Magnetic moments of Sr3BVO7 (P63mc)

The starting structure is that of Ba3BPO7 (P63mc), with P replaced by V, and Ba replaced by Sr.

VASP relaxed the atoms and the lattice in PBE+U, with PBE PAW potentials (B, O, V_pv, Sr_sv), a 520 eV cutoff, Gaussian smearing of 0.05 eV, U = 3.25 eV on V d and 5×5×2 k-points along the computed cell's own vectors. r2SCAN was run once at that geometry, with no U, from the same starting spins. The spins are collinear and spin–orbit coupling is left out, so no moment has an orbital part. An atom's moment is the part within a sphere round it, so the atoms' moments needn't add up to the cell's.

Computing times, on virtual CPUs of a shared server
Method | k-points | Work | Runs | Total CPU time
PBE+U (VASP) | 5×5×2 | 1 cell of 24 atoms, relaxed | 3 | 49 min
r2SCAN (VASP) | 5×5×2 | 1 cell of 24 atoms, fixed geometry | 1 | 44 min
A total includes any relaxation, mostly from another method's geometry, and further runs for band edges, spin states, other properties or references, whose cells and meshes can differ.

A machine-learned potential finds that the relaxed structure, once disturbed, distorts and gains about 96 meV per atom or more. The PBE+U formation energy is against the pure elements, each relaxed by the same method but with no U on V. It includes the fitted corrections of Wang et al. (2021) that the Materials Project uses: −0.687 eV for each O and −1.700 eV for each V. In a test on known compounds, such values lay typically 0.05 eV per atom from measured enthalpies, and over 0.18 in one case of ten. It doesn't show whether the crystal is stable against other compounds.

The crystal is hexagonal, P63mc (No. 186), with a = 5.417 Å, c = 14.534 Å. These and the sites are of the conventional cell, and the computed one has 24 atoms.

Element | Site | Position | Spin moment in PBE+U (μB) | Spin moment in r2SCAN (μB)
B | 2b | 2/3, 1/3, 0.2395 | 0.00 | 0.00
O | 6c | 0.5174, 0.0348, 0.2406 | 0.00 | 0.00
O | 2a | 0, 0, 0.3759 | 0.00 | 0.00
O | 6c | 0.3379, 0.1689, 0.0412 | 0.00 | 0.00
V | 2a | 0, 0, 0.4959 | 0.00 | 0.00
Sr | 2a | 0, 0, 0.2175 | 0.00 | 0.00
Sr | 2b | 1/3, 2/3, 0.3726 | 0.00 | 0.00
Sr | 2b | 1/3, 2/3, 0.1065 | 0.00 | 0.00

Property | Method and value
Net spin moment of the 24-atom cell | PBE+U gives 0.00 μB, r2SCAN gives 0.01 μB
Formation energy | PBE+U gives −3.012 eV/atom
Volume | PBE+U gives 15.39 Å³ per atom

In PBE+U the state given has no atom with a moment of 0.1 μB or more, and a gap at the computed k-points. Its spins started with sizes of 3 μB on V. The crystal was first relaxed from a start with parallel spins, and one other pattern of signs was then tried at that geometry. That ended with much the same moments as the first. An order that wasn't tried may lie lower. The relaxation kept the symmetry of the atoms and their starting spins. Any distortions of under 0.02 Å were then averaged out.